Relaxed structures: NbW4CrN6

In NbW4CrN6, the spins of the Cr atoms were started parallel, alternating in sign from one plane of Cr to the next, or absent. The atoms, the lattice and the sizes of the moments relaxed in each state.

NbW4CrN6 (P-6m2), spins ferromagnetic, relaxed in PBEsol:
{"group": "P-6m2", "cell": {"a": 2.845, "c": 16.849}, "sites": [["Cr", "1a", 0, 0, 0], ["N", "2i", "2/3", "1/3", 0.0778], ["N", "2i", "2/3", "1/3", 0.2437], ["N", "2i", "2/3", "1/3", 0.4112], ["Nb", "1b", 0, 0, 0.5], ["W", "2g", 0, 0, 0.1585], ["W", "2g", 0, 0, 0.3286]]}

NbW4CrN6 (P-6m2), spins ferromagnetic, relaxed in HSE06 (doubtful):
{"group": "P-6m2", "cell": {"a": 2.886, "c": 17.06}, "sites": [["Cr", "1a", 0, 0, 0], ["N", "2i", "2/3", "1/3", 0.0939], ["N", "2i", "2/3", "1/3", 0.2499], ["N", "2i", "2/3", "1/3", 0.4116], ["Nb", "1b", 0, 0, 0.5], ["W", "2g", 0, 0, 0.1674], ["W", "2g", 0, 0, 0.3329]]}

NbW4CrN6 (P-6m2), spins alternating (0001) planes, relaxed in r2SCAN:
{"group": "P-6m2", "cell": {"a": 2.883, "c": 17.06}, "sites": [["Cr", "1a", 0, 0, 0], ["N", "2h", "1/3", "2/3", 0.0868], ["N", "2h", "1/3", "2/3", 0.2468], ["N", "2h", "1/3", "2/3", 0.4106], ["Nb", "1b", 0, 0, 0.5], ["W", "2g", 0, 0, 0.1631], ["W", "2g", 0, 0, 0.3306]]}

NbW4CrN6 (P-6m2), spins alternating (0001) planes, relaxed in PBEsol:
{"group": "P-6m2", "cell": {"a": 2.845, "c": 16.849}, "sites": [["Cr", "1a", 0, 0, 0], ["N", "2h", "1/3", "2/3", 0.0779], ["N", "2h", "1/3", "2/3", 0.2437], ["N", "2h", "1/3", "2/3", 0.4113], ["Nb", "1b", 0, 0, 0.5], ["W", "2g", 0, 0, 0.1585], ["W", "2g", 0, 0, 0.3287]]}

NbW4CrN6 (P-6m2), spins alternating (0001) planes, relaxed in HSE06:
{"group": "P-6m2", "cell": {"a": 2.885, "c": 17.057}, "sites": [["Cr", "1a", 0, 0, 0], ["N", "2h", "1/3", "2/3", 0.0938], ["N", "2h", "1/3", "2/3", 0.2498], ["N", "2h", "1/3", "2/3", 0.4116], ["Nb", "1b", 0, 0, 0.5], ["W", "2g", 0, 0, 0.1673], ["W", "2g", 0, 0, 0.3329]]}

NbW4CrN6 (started in P-6m2), spins alternating (10-10) planes, relaxed in r2SCAN:
{"group": "Pmm2", "cell": {"a": 2.883, "b": 17.085, "c": 5.022}, "sites": [["Cr", "1a", 0, 0, 0.8675], ["Cr", "1c", 0.5, 0, 0.3674], ["N", "2g", 0, 0.0901, 0.3438], ["N", "2g", 0, 0.2473, 0.3464], ["N", "2g", 0, 0.4105, 0.344], ["N", "2h", 0.5, 0.0901, 0.8438], ["N", "2h", 0.5, 0.2473, 0.8464], ["N", "2h", 0.5, 0.4105, 0.844], ["Nb", "1b", 0, 0.5, 0.0113], ["Nb", "1d", 0.5, 0.5, 0.5113], ["W", "2g", 0, 0.1646, 0.0144], ["W", "2g", 0, 0.3312, 0.012], ["W", "2h", 0.5, 0.1646, 0.5144], ["W", "2h", 0.5, 0.3312, 0.512]]}

NbW4CrN6 (started in P-6m2), spins alternating (10-10) planes, relaxed in PBEsol:
{"group": "Pmm2", "cell": {"a": 2.865, "b": 16.913, "c": 4.971}, "sites": [["Cr", "1a", 0, 0, 0.9256], ["Cr", "1c", 0.5, 0, 0.4263], ["N", "2g", 0, 0.0851, 0.34], ["N", "2g", 0, 0.2452, 0.3409], ["N", "2g", 0, 0.4108, 0.3383], ["N", "2h", 0.5, 0.0851, 0.84], ["N", "2h", 0.5, 0.2452, 0.8409], ["N", "2h", 0.5, 0.4108, 0.8384], ["Nb", "1b", 0, 0.5, 0.0057], ["Nb", "1d", 0.5, 0.5, 0.5057], ["W", "2g", 0, 0.1613, 0.0087], ["W", "2g", 0, 0.33, 0.0062], ["W", "2h", 0.5, 0.1613, 0.5087], ["W", "2h", 0.5, 0.3301, 0.5062]]}

NbW4CrN6 (started in P-6m2), spins alternating (10-10) planes, relaxed in HSE06:
{"group": "Pmm2", "cell": {"a": 2.874, "b": 16.979, "c": 5.006}, "sites": [["Cr", "1a", 0, 0, 0.854], ["Cr", "1c", 0.5, 0, 0.3538], ["N", "2g", 0, 0.0906, 0.3444], ["N", "2g", 0, 0.2478, 0.3483], ["N", "2g", 0, 0.4113, 0.3453], ["N", "2h", 0.5, 0.0906, 0.8444], ["N", "2h", 0.5, 0.2478, 0.8483], ["N", "2h", 0.5, 0.4113, 0.8453], ["Nb", "1b", 0, 0.5, 0.0126], ["Nb", "1d", 0.5, 0.5, 0.5126], ["W", "2g", 0, 0.1652, 0.0153], ["W", "2g", 0, 0.3317, 0.0135], ["W", "2h", 0.5, 0.1652, 0.5153], ["W", "2h", 0.5, 0.3317, 0.5135]]}

NbW4CrN6 (P-6m2), no spin, relaxed in r2SCAN:
{"group": "P-6m2", "cell": {"a": 2.858, "c": 16.928}, "sites": [["Cr", "1a", 0, 0, 0], ["N", "2i", "2/3", "1/3", 0.0781], ["N", "2i", "2/3", "1/3", 0.2435], ["N", "2i", "2/3", "1/3", 0.4107], ["Nb", "1b", 0, 0, 0.5], ["W", "2g", 0, 0, 0.1582], ["W", "2g", 0, 0, 0.3285]]}

NbW4CrN6 (P-6m2), no spin, relaxed in PBEsol:
{"group": "P-6m2", "cell": {"a": 2.844, "c": 16.851}, "sites": [["Cr", "1a", 0, 0, 0], ["N", "2i", "2/3", "1/3", 0.0777], ["N", "2i", "2/3", "1/3", 0.2437], ["N", "2i", "2/3", "1/3", 0.4113], ["Nb", "1b", 0, 0, 0.5], ["W", "2g", 0, 0, 0.1584], ["W", "2g", 0, 0, 0.3286]]}
